Relaxed structures: MgCdSn2P4

Biaxial strain was applied to MgCdSn2P4 in the (001) plane. Positive strain is tensile. The atoms and the rest of the lattice relaxed, so that the only stress is the imposed one.

MgCdSn2P4 (I-4), +1% biaxial strain in the (001) plane, relaxed in PBEsol (VASP):
{"group": "I-4", "cell": {"a": 5.948, "c": 11.362}, "sites": [["Cd", "2d", 0, 0.5, 0.75], ["Mg", "2b", 0, 0, 0.5], ["P", "8g", 0.2452, 0.7483, 0.124], ["Sn", "2a", 0, 0, 0], ["Sn", "2c", 0, 0.5, 0.25]]}

MgCdSn2P4 (I-4), +2% biaxial strain in the (001) plane, relaxed in PBEsol (VASP):
{"group": "I-4", "cell": {"a": 6.007, "c": 11.217}, "sites": [["Cd", "2d", 0, 0.5, 0.75], ["Mg", "2b", 0, 0, 0.5], ["P", "8g", 0.2443, 0.7485, 0.1239], ["Sn", "2a", 0, 0, 0], ["Sn", "2c", 0, 0.5, 0.25]]}

MgCdSn2P4 (I-4), +3% biaxial strain in the (001) plane, relaxed in PBEsol (VASP):
{"group": "I-4", "cell": {"a": 6.066, "c": 11.068}, "sites": [["Cd", "2d", 0, 0.5, 0.75], ["Mg", "2b", 0, 0, 0.5], ["P", "8g", 0.2435, 0.7486, 0.1238], ["Sn", "2a", 0, 0, 0], ["Sn", "2c", 0, 0.5, 0.25]]}

MgCdSn2P4 (I-4), +3% biaxial strain in the (001) plane, other dimensions held, relaxed in PBEsol (VASP):
{"group": "I-4", "cell": {"a": 6.066, "c": 11.503}, "sites": [["Cd", "2d", 0, 0.5, 0.75], ["Mg", "2b", 0, 0, 0.5], ["P", "8g", 0.243, 0.7488, 0.1242], ["Sn", "2a", 0, 0, 0], ["Sn", "2c", 0, 0.5, 0.25]]}
